Relaxed structures: TiMoN

Biaxial strain was applied to TiMoN in the (001) plane. Positive strain is tensile. The atoms and the rest of the lattice relaxed, so that the only stress is the imposed one.

TiMoN (I-4m2), -1.6% biaxial strain in the (001) plane, relaxed in r2SCAN (VASP):
{"group": "I-4m2", "cell": {"a": 4.178, "c": 8.071}, "sites": [["Mo", "4e", 0, 0, 0.2617], ["N", "2a", 0, 0, 0], ["N", "2c", 0, 0.5, 0.25], ["Ti", "4f", 0, 0.5, 0.5122]]}

TiMoN (I-4m2), -1.6% biaxial strain in the (001) plane, relaxed in PBE (VASP):
{"group": "I-4m2", "cell": {"a": 4.178, "c": 8.187}, "sites": [["Mo", "4e", 0, 0, 0.2554], ["N", "2a", 0, 0, 0], ["N", "2c", 0, 0.5, 0.25], ["Ti", "4f", 0, 0.5, 0.5067]]}

TiMoN (I-4m2), -0.8% biaxial strain in the (001) plane, relaxed in r2SCAN (VASP):
{"group": "I-4m2", "cell": {"a": 4.212, "c": 8.007}, "sites": [["Mo", "4e", 0, 0, 0.2625], ["N", "2a", 0, 0, 0], ["N", "2c", 0, 0.5, 0.25], ["Ti", "4f", 0, 0.5, 0.5128]]}

TiMoN (I-4m2), -0.8% biaxial strain in the (001) plane, relaxed in PBE (VASP):
{"group": "I-4m2", "cell": {"a": 4.212, "c": 8.1}, "sites": [["Mo", "4e", 0, 0, 0.2575], ["N", "2a", 0, 0, 0], ["N", "2c", 0, 0.5, 0.25], ["Ti", "4f", 0, 0.5, 0.5088]]}

TiMoN (I-4m2), +0.8% biaxial strain in the (001) plane, relaxed in r2SCAN (VASP):
{"group": "I-4m2", "cell": {"a": 4.28, "c": 7.875}, "sites": [["Mo", "4e", 0, 0, 0.2646], ["N", "2a", 0, 0, 0], ["N", "2c", 0, 0.5, 0.25], ["Ti", "4f", 0, 0.5, 0.5142]]}

TiMoN (I-4m2), +0.8% biaxial strain in the (001) plane, relaxed in PBE (VASP):
{"group": "I-4m2", "cell": {"a": 4.28, "c": 7.961}, "sites": [["Mo", "4e", 0, 0, 0.2602], ["N", "2a", 0, 0, 0], ["N", "2c", 0, 0.5, 0.25], ["Ti", "4f", 0, 0.5, 0.511]]}

TiMoN (I-4m2), +1.6% biaxial strain in the (001) plane, relaxed in r2SCAN (VASP):
{"group": "I-4m2", "cell": {"a": 4.314, "c": 7.817}, "sites": [["Mo", "4e", 0, 0, 0.2654], ["N", "2a", 0, 0, 0], ["N", "2c", 0, 0.5, 0.25], ["Ti", "4f", 0, 0.5, 0.5146]]}

TiMoN (I-4m2), +1.6% biaxial strain in the (001) plane, relaxed in PBE (VASP):
{"group": "I-4m2", "cell": {"a": 4.314, "c": 7.896}, "sites": [["Mo", "4e", 0, 0, 0.2615], ["N", "2a", 0, 0, 0], ["N", "2c", 0, 0.5, 0.25], ["Ti", "4f", 0, 0.5, 0.5119]]}

TiMoN (I-4m2), +1.6% biaxial strain in the (001) plane, other dimensions held, relaxed in r2SCAN (VASP):
{"group": "I-4m2", "cell": {"a": 4.314, "c": 7.942}, "sites": [["Mo", "4e", 0, 0, 0.2629], ["N", "2a", 0, 0, 0], ["N", "2c", 0, 0.5, 0.25], ["Ti", "4f", 0, 0.5, 0.5125]]}

TiMoN (I-4m2), +1.6% biaxial strain in the (001) plane, other dimensions held, relaxed in PBE (VASP):
{"group": "I-4m2", "cell": {"a": 4.314, "c": 8.028}, "sites": [["Mo", "4e", 0, 0, 0.2582], ["N", "2a", 0, 0, 0], ["N", "2c", 0, 0.5, 0.25], ["Ti", "4f", 0, 0.5, 0.5089]]}
